Tetragonal Li4WO4 from first principles

This crystal was built from Li4NbO4 (I4/m) by replacing Nb by W.

The geometry is from PBE (VASP, 520 eV cutoff) under symmetry constraints. Values from the machine-learned potential PET-OMat-S follow a separate relaxation.

Computing times, on virtual CPUs of a shared server
Method | k-points | One run
PBE (VASP) | 10×10×10 | not given
r2SCAN (GPAW) | 10×10×10 | 11 min on 8 CPUs
PET-OMat-S | n/a | under 1 s on 1 CPU
One run is the wall time to compute the 9-atom cell from scratch, at fixed geometry with those k-points, plus any analysis of its bands, orbitals and charges, which differs between methods.

The crystal is tetragonal (I4/m). Its primitive cell in fractional coordinates:
a, b, c = 5.695, 5.695, 5.695 Å; α, β, γ = 94.45°, 94.45°, 147.66°
Li 0.6696 0.1559 0.8254
Li 0.1559 0.3304 0.4863
Li 0.8441 0.6696 0.5137
Li 0.3304 0.8441 0.1746
O 0.2379 0.0777 0.3156
O 0.0777 0.7621 0.8399
O 0.9223 0.2379 0.1601
O 0.7621 0.9223 0.6844
W 0 0 0

Li has 4 O at 1.92 to 2.06 Å; W has 4 O at 1.94 Å.

At 0 K, PET-OMat-S finds no imaginary vibration in a supercell of 72 atoms.

Property | Method and value
Formation energy (eV/atom) | PBE gives −1.968
Volume per atom (Å³) | PBE gives 10.55, PET-OMat-S gives 10.73
Bulk modulus (GPa) | PET-OMat-S gives 77

It has no band gap in PBE.